Crystal record: Pd2GeSi (Pmm2)

Pd2GeSi was built from Ni2GeSi (Pmm2; itself made from TiSi by substitution) by replacing Ni by Pd.

How was it computed?
Structure relaxed by PBE in a DFT program. Relaxed separately: the machine-learned potential PET-OMat-S.

Computing times, on virtual CPUs of a shared Intel Xeon (Granite Rapids) server
Method | k-points | One run
PBE | 16×11×7 | 2.4 min on 1 CPU
PET-OMat-S | n/a | under 1 s on 1 CPU
One run is the wall time to compute the 4-atom cell from scratch, at fixed geometry with those k-points, plus any analysis of its bands, orbitals and charges, which differs between methods.

A machine-learned potential finds that this structure, once disturbed, distorts and gains at least 38 meV per atom. The density of states is a broadened average over interpolated bands, and can be 20% or more from the value at the Fermi level itself. The Fermi velocity is from interpolated bands, which at times puts it 10 to 20% too low.

Where are the atoms?
data_Pd2GeSi
_symmetry_space_group_name_H-M 'Pmm2'
_symmetry_Int_Tables_number 25
_cell_length_a 2.832
_cell_length_b 3.754
_cell_length_c 6.348
_cell_angle_alpha 90
_cell_angle_beta 90
_cell_angle_gamma 90
loop_
_atom_site_label
_atom_site_fract_x
_atom_site_fract_y
_atom_site_fract_z
Si1 0.5 0 0.6265
Pd1 0 0 0.9434
Pd2 0 0.5 0.4961
Ge1 0.5 0.5 0.137

What does the calculation predict?
Property | Method and value
Formation energy (eV/atom) | PBE gives −0.325, PET-OMat-S gives −0.351
Volume per atom (Å³) | PBE gives 16.87, PET-OMat-S gives 16.91
Density of states at E_F (states/eV per atom) | PBE gives 0.42
Mean Fermi velocity (10⁵ m/s) | PBE gives 6.8

It has no band gap in PBE.

What is known of its stability?
At 0 K, PET-OMat-S finds almost no stiffness against one strain.